Relaxed structures: BaZnBi2

In BaZnBi2, every Bi atom was replaced by Sb or Pb. Each began in the structure of BaZnBi2, and the atoms and the lattice relaxed within its symmetry.

BaZnBi2 (I4/mmm), unstable to distortion according to a learned potential, relaxed in r2SCAN (VASP):
{"group": "I4/mmm", "cell": {"a": 4.635, "c": 24.132}, "sites": [["Ba", "4e", 0, 0, 0.1189], ["Bi", "4c", 0, 0.5, 0], ["Bi", "4e", 0, 0, 0.3189], ["Zn", "4d", 0, 0.5, 0.25]]}

BaZnBi2 (I4/mmm), unstable to distortion according to a learned potential, relaxed in PBEsol (VASP):
{"group": "I4/mmm", "cell": {"a": 4.606, "c": 23.133}, "sites": [["Ba", "4e", 0, 0, 0.1218], ["Bi", "4c", 0, 0.5, 0], ["Bi", "4e", 0, 0, 0.322], ["Zn", "4d", 0, 0.5, 0.25]]}

BaZnSb2 (I4/mmm), unstable to distortion according to a learned potential, relaxed in r2SCAN (VASP):
{"group": "I4/mmm", "cell": {"a": 4.469, "c": 24.353}, "sites": [["Ba", "4e", 0, 0, 0.1154], ["Sb", "4c", 0, 0.5, 0], ["Sb", "4e", 0, 0, 0.3163], ["Zn", "4d", 0, 0.5, 0.25]]}

BaZnSb2 (I4/mmm), unstable to distortion according to a learned potential, relaxed in PBEsol (VASP):
{"group": "I4/mmm", "cell": {"a": 4.431, "c": 23.559}, "sites": [["Ba", "4e", 0, 0, 0.1176], ["Sb", "4c", 0, 0.5, 0], ["Sb", "4e", 0, 0, 0.3185], ["Zn", "4d", 0, 0.5, 0.25]]}

BaZnPb2 (I4/mmm), unstable to distortion according to a learned potential, relaxed in PBEsol (VASP):
{"group": "I4/mmm", "cell": {"a": 5.112, "c": 17.537}, "sites": [["Ba", "4e", 0, 0, 0.1384], ["Pb", "4c", 0, 0.5, 0], ["Pb", "4e", 0, 0, 0.3547], ["Zn", "4d", 0, 0.5, 0.25]]}

BaZnSb2 (I4/mmm), held on the lattice of BaZnBi2, relaxed in r2SCAN (VASP):
{"group": "I4/mmm", "cell": {"a": 4.635, "c": 24.125}, "sites": [["Ba", "4e", 0, 0, 0.1176], ["Sb", "4c", 0, 0.5, 0], ["Sb", "4e", 0, 0, 0.315], ["Zn", "4d", 0, 0.5, 0.25]]}

BaZnSb2 (I4/mmm), held on the lattice of BaZnBi2, relaxed in PBEsol (VASP):
{"group": "I4/mmm", "cell": {"a": 4.604, "c": 23.153}, "sites": [["Ba", "4e", 0, 0, 0.1202], ["Sb", "4c", 0, 0.5, 0], ["Sb", "4e", 0, 0, 0.3174], ["Zn", "4d", 0, 0.5, 0.25]]}
